Relaxed structures: CdHgSSe

A uniaxial stress strained CdHgSSe along [0001]. Positive strain is tensile. Indices refer to the conventional cell of the ordered crystal (R3m). The atoms and the rest of the lattice relaxed, so that the only stress is the imposed one.

CdHgSSe (R3m), relaxed in PBEsol (VASP):
{"group": "R3m", "cell": {"a": 4.237, "c": 20.72}, "sites": [["Cd", "3a", 0, 0, 0.9968], ["Hg", "3a", 0, 0, 0.5034], ["S", "3a", 0, 0, 0.8748], ["Se", "3a", 0, 0, 0.3751]]}

CdHgSSe (R3m), relaxed in revPBE+D3(BJ) (CP2K):
{"group": "R3m", "cell": {"a": 4.25, "c": 20.757}, "sites": [["Cd", "3a", 0, 0, 0.9968], ["Hg", "3a", 0, 0, 0.5034], ["S", "3a", 0, 0, 0.8749], ["Se", "3a", 0, 0, 0.3749]]}

CdHgSSe (R3m), -0.5% uniaxial strain along [0001], relaxed in PBEsol (VASP):
{"group": "R3m", "cell": {"a": 4.244, "c": 20.616}, "sites": [["Cd", "3a", 0, 0, 0.003], ["Hg", "3a", 0, 0, 0.4963], ["S", "3a", 0, 0, 0.1255], ["Se", "3a", 0, 0, 0.6252]]}

CdHgSSe (R3m), -0.5% uniaxial strain along [0001], relaxed in PBE (GPAW):
{"group": "R3m", "cell": {"a": 4.32, "c": 20.984}, "sites": [["Cd", "3a", 0, 0, 0.9972], ["Hg", "3a", 0, 0, 0.5032], ["S", "3a", 0, 0, 0.8752], ["Se", "3a", 0, 0, 0.3743]]}

CdHgSSe (R3m), -0.5% uniaxial strain along [0001], relaxed in r2SCAN (VASP):
{"group": "R3m", "cell": {"a": 4.28, "c": 20.773}, "sites": [["Cd", "3a", 0, 0, 0.9972], ["Hg", "3a", 0, 0, 0.5034], ["S", "3a", 0, 0, 0.8747], ["Se", "3a", 0, 0, 0.3746]]}

CdHgSSe (R3m), -1% uniaxial strain along [0001], relaxed in PBEsol (VASP):
{"group": "R3m", "cell": {"a": 4.251, "c": 20.512}, "sites": [["Cd", "3a", 0, 0, 0.9972], ["Hg", "3a", 0, 0, 0.504], ["S", "3a", 0, 0, 0.8743], ["Se", "3a", 0, 0, 0.3746]]}

CdHgSSe (R3m), -1% uniaxial strain along [0001], relaxed in PBE (GPAW):
{"group": "R3m", "cell": {"a": 4.327, "c": 20.878}, "sites": [["Cd", "3a", 0, 0, 0.0026], ["Hg", "3a", 0, 0, 0.4965], ["S", "3a", 0, 0, 0.125], ["Se", "3a", 0, 0, 0.6259]]}

CdHgSSe (R3m), -1% uniaxial strain along [0001], relaxed in r2SCAN (VASP):
{"group": "R3m", "cell": {"a": 4.287, "c": 20.668}, "sites": [["Cd", "3a", 0, 0, 0.9975], ["Hg", "3a", 0, 0, 0.5037], ["S", "3a", 0, 0, 0.8744], ["Se", "3a", 0, 0, 0.3744]]}

CdHgSSe (R3m), -1.5% uniaxial strain along [0001], relaxed in PBEsol (VASP):
{"group": "R3m", "cell": {"a": 4.258, "c": 20.409}, "sites": [["Cd", "3a", 0, 0, 0.0025], ["Hg", "3a", 0, 0, 0.4958], ["S", "3a", 0, 0, 0.126], ["Se", "3a", 0, 0, 0.6257]]}

CdHgSSe (R3m), -1.5% uniaxial strain along [0001], relaxed in PBE (GPAW):
{"group": "R3m", "cell": {"a": 4.333, "c": 20.773}, "sites": [["Cd", "3a", 0, 0, 0.9976], ["Hg", "3a", 0, 0, 0.5037], ["S", "3a", 0, 0, 0.8748], ["Se", "3a", 0, 0, 0.3739]]}

CdHgSSe (R3m), -1.5% uniaxial strain along [0001], relaxed in r2SCAN (VASP):
{"group": "R3m", "cell": {"a": 4.294, "c": 20.564}, "sites": [["Cd", "3a", 0, 0, 0.0023], ["Hg", "3a", 0, 0, 0.496], ["S", "3a", 0, 0, 0.1258], ["Se", "3a", 0, 0, 0.6259]]}

CdHgSSe (R3m), -1.5% uniaxial strain along [0001], relaxed in revPBE+D3(BJ) (CP2K):
{"group": "R3m", "cell": {"a": 4.271, "c": 20.446}, "sites": [["Cd", "3a", 0, 0, 0.9976], ["Hg", "3a", 0, 0, 0.5044], ["S", "3a", 0, 0, 0.874], ["Se", "3a", 0, 0, 0.374]]}

CdHgSSe (R3m), -1.5% uniaxial strain along [0001], other dimensions held, relaxed in PBEsol (VASP):
{"group": "R3m", "cell": {"a": 4.237, "c": 20.409}, "sites": [["Cd", "3a", 0, 0, 0.9973], ["Hg", "3a", 0, 0, 0.5041], ["S", "3a", 0, 0, 0.8741], ["Se", "3a", 0, 0, 0.3745]]}

CdHgSSe (R3m), -1.5% uniaxial strain along [0001], other dimensions held, relaxed in PBE (GPAW):
{"group": "R3m", "cell": {"a": 4.314, "c": 20.773}, "sites": [["Cd", "3a", 0, 0, 0.0025], ["Hg", "3a", 0, 0, 0.4964], ["S", "3a", 0, 0, 0.1252], ["Se", "3a", 0, 0, 0.626]]}

CdHgSSe (R3m), -1.5% uniaxial strain along [0001], other dimensions held, relaxed in r2SCAN (VASP):
{"group": "R3m", "cell": {"a": 4.273, "c": 20.564}, "sites": [["Cd", "3a", 0, 0, 0.0025], ["Hg", "3a", 0, 0, 0.4961], ["S", "3a", 0, 0, 0.1257], ["Se", "3a", 0, 0, 0.6257]]}
